Computed properties of VAu7 (I4/mmm)

This crystal was built from VPd7 (I4/mmm) by replacing Pd by Au.

Method
The geometry is from PBEsol (VASP, 500 eV cutoff) under symmetry constraints. Single-point runs followed with OFR2 (VASP). Values from the machine-learned potential SevenNet-l3i5 and r2SCAN (VASP) follow a separate relaxation.

Computing times, on virtual CPUs of a shared Intel Xeon server
Method | k-points | One run
PBEsol (VASP) | 9×9×9 | not given
r2SCAN (VASP) | 9×9×9 | not given
OFR2 (VASP) | 9×9×9 | not given
SevenNet-l3i5 | n/a | under 1 s on 1 CPU
PBEsol+DMFT (w2dynamics) | 8×8×8 | 6.8 min on 8 CPUs
One run is the wall time to compute the 8-atom cell from scratch, at fixed geometry with those k-points, plus any analysis of its bands, orbitals and charges, which differs between methods. DMFT's k-points and times are for primitive cells, which can have fewer atoms, and one run covers its bands and all the iterations of its loop.

OFR2 is an orbital-free form of r2SCAN, made for metals, which takes the density's Laplacian in place of the kinetic energy density. The density of states is a broadened average over interpolated bands, and can be 20% or more from the value at the Fermi level itself. The spins were started parallel, and another order may lie lower.

Structure
The crystal is tetragonal (I4/mmm). Its primitive cell in POSCAR format:
VAu7
1.0
-4.0897 0 0
0 4.0897 0
2.0448 -2.0448 -7.972
V Au
1 7
Direct
0 0 0
0.5 0.5 0
0.7488 0.7488 0.4975
0.2512 0.2512 0.5025
0.8787 0.3787 0.7574
0.1213 0.6213 0.2426
0.3787 0.8787 0.7574
0.6213 0.1213 0.2426

Properties
Property | Method and value
Formation energy (eV/atom) | PBEsol gives 0.011, SevenNet-l3i5 gives 0.020, r2SCAN gives −0.038
Spin moment per atom (μB) | PBEsol gives 0.32, r2SCAN gives 0.34, OFR2 gives 0.31
Volume per atom (Å³) | PBEsol gives 16.67, SevenNet-l3i5 gives 17.68, r2SCAN gives 17.27
Bulk modulus (GPa) | SevenNet-l3i5 gives 135
Density of states at E_F (states/eV per atom) | PBEsol gives 0.62, r2SCAN gives 0.43, OFR2 gives 0.45

It has no band gap in PBEsol, and the states at the Fermi level are mainly V d and Au d. Dynamical mean-field theory (PBEsol+DMFT in w2dynamics; U = 4.9 eV and J = 0.64 eV on V d) describes the paramagnet at 600 K. Such results depend on U and J. The paramagnet is a bad metal, in which d electrons of V scatter too strongly to form quasiparticles, so it has no mass enhancement. It has unscreened d moments of up to 3.0 μB.

Stability
At 0 K, SevenNet-l3i5 finds no imaginary vibration in a supercell of 32 atoms.